Relaxed structures: MgCd5S2Se4

In MgCd5S2Se4, one Se atom in 8 (next to 3 Cd and 1 Mg) was replaced by P or As. All runs used one cell of 24 atoms, in which the atoms and the lattice relaxed.

MgCd5S2Se4 (R3), relaxed in HSE06:
{"group": "R3", "cell": {"a": 7.387, "c": 20.814}, "sites": [["Cd", "3a", 0, 0, 0.6718], ["Cd", "3a", 0, 0, 0.9981], ["Cd", "9b", 0.0039, 0.6593, 0.1646], ["Mg", "3a", 0, 0, 0.3362], ["S", "3a", 0, 0, 0.455], ["S", "3a", 0, 0, 0.7945], ["Se", "3a", 0, 0, 0.1252], ["Se", "9b", 0.0042, 0.6762, 0.2924]]}

P substituting for Se (next to 3 Cd and 1 Mg) in MgCd5S2Se4 (R3), 1 in 8, spin-polarized, relaxed in HSE06:
24
Lattice="-3.6833 6.3506 0.0932 7.4166 0.0289 -0.0237 -3.655 1.9287 -13.7468" pbc="T T T"
Mg -3.674 6.183 -13.541
Se 3.756 2.086 -11.255
S 0.035 4.177 -11.152
S -3.662 6.273 -11.1
Cd 1.228 2.046 -10.404
Cd -2.381 4.201 -10.304
Cd 1.317 6.234 -10.325
Se 1.365 1.982 -7.741
Se 1.291 6.293 -7.656
Se -2.426 4.063 -7.649
Mg 3.761 2.005 -6.809
Cd 0.087 4.093 -6.817
Cd -3.637 6.232 -6.735
S 3.753 2.002 -4.349
Se 0.09 4.051 -4.162
S -3.652 6.208 -4.182
Cd -2.474 4.062 -3.431
Cd 1.324 6.288 -3.41
Cd 1.386 1.821 -3.348
P 1.198 2.249 -0.814
Se -2.402 4.328 -0.784
Se 1.097 6.377 -0.762
Cd 7.298 0.162 -0.184
Cd 3.607 2.294 0.009

P substituting for Se (next to 3 Cd and 1 Mg) in MgCd5S2Se4 (R3), 1 in 8, spin-polarized, relaxed in PBEsol:
24
Lattice="-3.6354 6.2847 0.0202 7.2823 0.0066 -0.0013 -3.6369 2.0505 -13.8008" pbc="T T T"
Cd -0.126 4.183 -13.739
Mg -3.621 6.197 -13.673
Se 3.65 2.081 -11.251
S 0.01 4.175 -11.194
S -3.632 6.263 -11.224
Cd 1.159 2.067 -10.406
Cd -2.387 4.225 -10.377
Cd 1.266 6.213 -10.38
Se 1.274 2.044 -7.776
Se -2.453 4.129 -7.748
Se 1.223 6.309 -7.749
Cd 0.016 4.154 -6.898
Mg 3.646 2.067 -6.82
Cd -3.627 6.258 -6.778
S 3.638 2.067 -4.366
Se 0.023 4.136 -4.285
S -3.628 6.262 -4.26
Cd -2.488 4.135 -3.485
Cd 1.244 6.325 -3.475
Cd 1.293 1.982 -3.347
P 1.208 2.165 -0.87
Se -2.387 4.189 -0.841
Se 1.155 6.272 -0.831
Cd 0.022 0.115 -0.093

P substituting for Se (next to 3 Cd and 1 Mg) in MgCd5S2Se4 (R3), 1 in 8, spin-polarized, relaxed in r2SCAN:
24
Lattice="-3.6735 6.3364 0.0935 7.4044 0.0332 -0.0242 -3.6468 1.9226 -13.7285" pbc="T T T"
Mg -3.663 6.17 -13.53
Se 3.754 2.081 -11.242
S 0.037 4.167 -11.136
S -3.649 6.253 -11.09
Cd 1.227 2.035 -10.398
Cd -2.373 4.187 -10.283
Cd 1.324 6.217 -10.313
Se 1.369 1.975 -7.739
Se -2.419 4.051 -7.633
Se 1.294 6.282 -7.649
Mg 3.756 2.003 -6.802
Cd 0.094 4.082 -6.812
Cd -3.626 6.221 -6.723
S 3.742 2.003 -4.347
Se 0.09 4.047 -4.16
S -3.643 6.201 -4.173
Cd -2.472 4.052 -3.423
Cd 1.325 6.281 -3.401
Cd 1.387 1.824 -3.325
P 1.192 2.245 -0.813
Se -2.399 4.311 -0.779
Se 1.104 6.367 -0.755
Cd -0.103 0.15 -0.166
Cd 3.583 2.288 0.008

As substituting for Se (next to 3 Cd and 1 Mg) in MgCd5S2Se4 (R3), 1 in 8, spin-polarized, relaxed in HSE06:
24
Lattice="-3.6978 6.3645 0.0923 7.4388 0.0249 -0.019 -3.6762 1.9316 -13.7986" pbc="T T T"
Cd -0.001 4.222 -13.753
Mg -3.732 6.251 -13.555
Se 3.757 2.077 -11.278
S 0.045 4.181 -11.17
S -3.683 6.297 -11.117
Cd 1.233 2.049 -10.404
Cd -2.39 4.211 -10.366
Cd 1.315 6.246 -10.337
Se 1.36 1.986 -7.745
Se -2.441 4.072 -7.703
Se 1.286 6.304 -7.675
Mg 3.772 2.013 -6.839
Cd 0.065 4.106 -6.848
Cd -3.657 6.232 -6.772
S 3.768 2.002 -4.378
Se 0.075 4.061 -4.195
S -3.68 6.204 -4.217
Cd -2.487 4.069 -3.453
Cd 1.383 1.815 -3.422
Cd 1.316 6.295 -3.439
As 1.201 2.266 -0.818
Se -2.406 4.342 -0.799
Se 1.094 6.387 -0.781
Cd 7.287 0.095 -0.148

As substituting for Se (next to 3 Cd and 1 Mg) in MgCd5S2Se4 (R3), 1 in 8, spin-polarized, relaxed in PBEsol:
24
Lattice="-3.6424 6.3003 0.0277 7.2948 0.0058 -0.0026 -3.641 2.0414 -13.8574" pbc="T T T"
Cd -0.064 4.179 -13.753
Mg -3.66 6.264 -13.674
Se 3.653 2.075 -11.287
S 0.023 4.177 -11.214
S -3.641 6.286 -11.233
Cd 1.17 2.068 -10.408
Cd -2.39 4.228 -10.433
Cd 1.265 6.227 -10.395
Se 1.275 2.041 -7.783
Se -2.46 4.129 -7.799
Se 1.222 6.315 -7.769
Mg 3.661 2.067 -6.856
Cd 0.004 4.16 -6.93
Cd -3.634 6.251 -6.812
S 3.667 2.062 -4.403
Se 0.021 4.14 -4.315
S -3.637 6.248 -4.291
Cd -2.484 4.133 -3.505
Cd 1.247 6.324 -3.503
Cd 1.302 1.964 -3.441
As 1.2 2.193 -0.882
Se -2.387 4.2 -0.852
Se 1.144 6.288 -0.849
Cd -0.013 0.062 -0.068

As substituting for Se (next to 3 Cd and 1 Mg) in MgCd5S2Se4 (R3), 1 in 8, spin-polarized, relaxed in r2SCAN:
24
Lattice="-3.691 6.352 0.0929 7.4243 0.0245 -0.019 -3.6692 1.9263 -13.7778" pbc="T T T"
Cd -0.024 4.204 -13.734
Mg -3.726 6.237 -13.54
Se 3.752 2.07 -11.264
S 0.044 4.17 -11.153
S -3.675 6.282 -11.103
Cd 1.231 2.041 -10.393
Cd -2.385 4.201 -10.347
Cd 1.314 6.23 -10.321
Se 1.362 1.98 -7.739
Se -2.436 4.063 -7.689
Se 1.285 6.293 -7.663
Mg 3.765 2.008 -6.829
Cd 0.068 4.095 -6.84
Cd -3.648 6.221 -6.757
S 3.758 1.999 -4.373
Se 0.075 4.052 -4.191
S -3.671 6.195 -4.206
Cd 1.384 1.814 -3.397
Cd -2.484 4.059 -3.445
Cd 1.314 6.284 -3.431
As 1.187 2.265 -0.816
Se -2.406 4.325 -0.794
Se 1.093 6.375 -0.776
Cd 7.288 0.106 -0.157
